Relaxed structures: SnGe2Te6

Films of SnGe2Te6 were cut with (010) or (110) faces. Each has the bulk's composition, and bare surfaces. Indices refer to the conventional cell of the ordered crystal (C2/c). The in-plane lattice was held at the bulk's, and all atoms relaxed.

SnGe2Te6 (C2/c), relaxed in PBEsol (VASP):
{"group": "C2/c", "cell": {"a": 12.754, "b": 12.283, "c": 7.306, "beta": 104.18}, "sites": [["Ge", "8f", 0.1734, 0.4392, 0.7236], ["Sn", "4e", 0, 0.1337, 0.75], ["Te", "8f", 0.1143, 0.0673, 0.1692], ["Te", "8f", 0.1161, 0.3746, 0.0343], ["Te", "8f", 0.1357, 0.276, 0.4779]]}

The (010) surface of SnGe2Te6 (C2/c), 12.3 Å film, relaxed in r2SCAN (VASP):
36
Lattice="7.349 0.009 0 -3.1295 13.0639 0 0 0 24.646" pbc="T T F"
Te -0.244 1.204 6.522
Te 0.789 11.865 6.522
Sn 3.947 6.539 7.532
Te 3.501 1.454 7.783
Te 1.011 5.034 7.767
Te -0.466 8.034 7.767
Te 4.393 11.624 7.783
Ge 1.053 2.418 8.397
Ge -0.508 10.65 8.397
Ge 4.808 2.464 9.93
Te 4.799 5.113 9.913
Te 3.095 7.965 9.913
Ge 3.086 10.613 9.93
Sn 0.273 6.534 10.206
Te -0.139 1.741 10.687
Te 0.684 11.327 10.687
Te 3.253 1.932 12.015
Te 4.641 11.145 12.015
Te 2.532 4.609 12.631
Te -1.987 8.46 12.631
Te 5.923 4.8 13.959
Te 1.971 8.277 13.959
Sn 5.512 0.007 14.44
Te 0.985 1.428 14.733
Ge 0.976 4.077 14.716
Ge -0.431 8.991 14.716
Te -0.44 11.64 14.733
Ge 4.731 4.123 16.249
Ge 3.163 8.955 16.249
Te 4.773 1.507 16.879
Te 2.283 5.087 16.863
Te -1.738 7.981 16.863
Te 3.121 11.57 16.879
Sn 1.837 0.002 17.114
Te 6.028 5.337 18.124
Te 1.866 7.74 18.124

The (010) surface of SnGe2Te6 (C2/c), 12.3 Å film, relaxed in PBEsol (VASP):
36
Lattice="7.3061 0.001 0 -3.1246 12.3653 0 0 0 24.646" pbc="T T F"
Te -0.182 1.198 6.882
Te 0.711 11.167 6.882
Sn 3.917 6.183 7.569
Te 3.678 1.437 7.709
Te 4.156 10.93 7.709
Te 0.997 4.782 7.857
Te -0.469 7.584 7.857
Ge 1.269 2.267 8.816
Ge -0.74 10.099 8.816
Te 4.81 4.69 9.908
Te 3.024 7.677 9.908
Ge 4.826 2.022 10.098
Ge 3.009 10.345 10.098
Sn 0.264 6.183 10.366
Te -0.083 1.423 11.024
Te 0.612 10.943 11.024
Te 3.105 1.682 12.104
Te -2.577 10.684 12.104
Te 2.639 4.502 12.542
Te 5.196 7.865 12.542
Te 5.827 4.761 13.622
Te 2.008 7.606 13.622
Sn 5.48 0.001 14.28
Ge 0.918 4.162 14.548
Ge -0.389 8.204 14.548
Te 0.934 1.494 14.738
Te -0.405 10.872 14.738
Ge 4.475 3.917 15.83
Ge 3.36 8.45 15.83
Te 4.747 1.402 16.789
Te 3.088 10.965 16.789
Te 2.065 4.747 16.937
Te -1.537 7.619 16.937
Sn 1.827 0 17.077
Te 5.926 4.985 17.764
Te 1.909 7.382 17.764

The (110) surface of SnGe2Te6 (C2/c), 8.7 Å film, relaxed in r2SCAN (VASP):
18
Lattice="7.349 0.0064 0 -1.5647 9.1355 0 0 0 20.8947" pbc="T T F"
Te 1.221 7.721 6.305
Te -0.216 3.472 7.016
Te 4.461 8.616 7.011
Ge 0.899 5.575 7.778
Sn 1.31 0.269 8.199
Te 3.291 4.657 8.305
Ge 4.463 6.901 8.934
Te 4.249 1.21 9.851
Te -0.405 6.761 9.896
Te 0.412 2.315 10.998
Te 3.108 7.873 11.044
Ge 2.893 2.182 11.961
Te 4.065 4.426 12.59
Sn -1.303 8.807 12.696
Ge 6.458 3.508 13.117
Te 2.896 0.467 13.884
Te 0.224 5.605 13.879
Te 6.136 1.362 14.59

The (110) surface of SnGe2Te6 (C2/c), 8.7 Å film, relaxed in PBEsol (VASP):
18
Lattice="7.3061 0.0007 0 -1.5623 8.7143 0 0 0 20.8947" pbc="T T F"
Te 1.25 7.369 6.458
Te -0.044 3.057 7.037
Te 4.422 8.239 7.196
Ge 1.004 5.219 7.929
Sn 1.292 0.403 8.315
Te 3.428 4.242 8.322
Ge 4.523 6.488 9.124
Te 4.243 1.202 9.738
Te -0.305 6.311 10.076
Te 0.306 2.346 10.819
Te 3.064 7.455 11.156
Ge 2.784 2.169 11.771
Te 3.879 4.415 12.573
Sn -1.291 8.254 12.58
Ge 6.303 3.438 12.966
Te 2.885 0.419 13.699
Te 0.045 5.6 13.857
Te 6.057 1.289 14.437
